Relaxed structures: Co2AlGe2

Films of Co2AlGe2 with (0001) faces were cut to different thicknesses. Each has the bulk's composition, and bare surfaces. Indices refer to the conventional cell of the ordered crystal (P-3m1). The in-plane lattice was held at the bulk's, and all atoms relaxed.

The (0001) surface of Co2AlGe2 (P-3m1), 4.7 Å film, relaxed in r2SCAN (VASP):
5
Lattice="4.0163 0 0 -2.0081 3.4782 0 0 0 16.2485" pbc="T T F"
Ge 2.008 1.159 6.541
Co 0 2.319 7.341
Al 0 0 8.124
Co 2.008 1.159 8.908
Ge 0 2.319 9.708

The (0001) surface of Co2AlGe2 (P-3m1), 4.7 Å film, relaxed in PBEsol (GPAW):
5
Lattice="4.0294 0 0 -2.0147 3.4896 0 0 0 16.2485" pbc="T T F"
Ge 2.015 1.163 6.536
Co 0 2.326 7.339
Al 0 0 8.124
Co 2.015 1.163 8.91
Ge 0 2.326 9.712

The (0001) surface of Co2AlGe2 (P-3m1), 9.4 Å film, relaxed in r2SCAN (VASP):
10
Lattice="4.0163 0 0 -2.0081 3.4782 0 0 0 20.9605" pbc="T T F"
Ge 2.008 1.159 6.537
Co 0 2.319 7.35
Al 0 0 8.005
Co 2.008 1.159 8.905
Ge 0 2.319 9.699
Ge 2.008 1.159 11.262
Co 0 2.319 12.056
Al 0 0 12.955
Co 2.008 1.159 13.611
Ge 0 2.319 14.424

The (0001) surface of Co2AlGe2 (P-3m1), 9.4 Å film, relaxed in PBEsol (GPAW):
10
Lattice="4.0294 0 0 -2.0147 3.4896 0 0 0 20.9605" pbc="T T F"
Ge 2.015 1.163 6.532
Co 0 2.326 7.35
Al 0 0 8.022
Co 2.015 1.163 8.903
Ge 0 2.326 9.703
Ge 2.015 1.163 11.258
Co 0 2.326 12.057
Al 0 0 12.939
Co 2.015 1.163 13.611
Ge 0 2.326 14.429

The (0001) surface of Co2AlGe2 (P-3m1), 14.1 Å film, relaxed in r2SCAN (VASP):
15
Lattice="4.0163 0 0 -2.0081 3.4782 0 0 0 25.6725" pbc="T T F"
Ge 2.008 1.159 6.512
Co 0 2.319 7.333
Al 0 0 7.999
Co 2.008 1.159 8.884
Ge 0 2.319 9.708
Ge 2.008 1.159 11.218
Co 0 2.319 12.095
Al 0 0 12.836
Co 2.008 1.159 13.578
Ge 0 2.319 14.455
Ge 2.008 1.159 15.965
Co 0 2.319 16.789
Al 0 0 17.674
Co 2.008 1.159 18.339
Ge 0 2.319 19.16

The (0001) surface of Co2AlGe2 (P-3m1), 14.1 Å film, relaxed in PBEsol (GPAW):
15
Lattice="4.0294 0 0 -2.0147 3.4896 0 0 0 25.6725" pbc="T T F"
Ge 2.015 1.163 6.503
Co 0 2.326 7.33
Al 0 0 8.018
Co 2.015 1.163 8.874
Ge 0 2.326 9.713
Ge 2.015 1.163 11.211
Co 0 2.326 12.103
Al 0 0 12.836
Co 2.015 1.163 13.569
Ge 0 2.326 14.462
Ge 2.015 1.163 15.96
Co 0 2.326 16.798
Al 0 0 17.655
Co 2.015 1.163 18.343
Ge 0 2.326 19.169
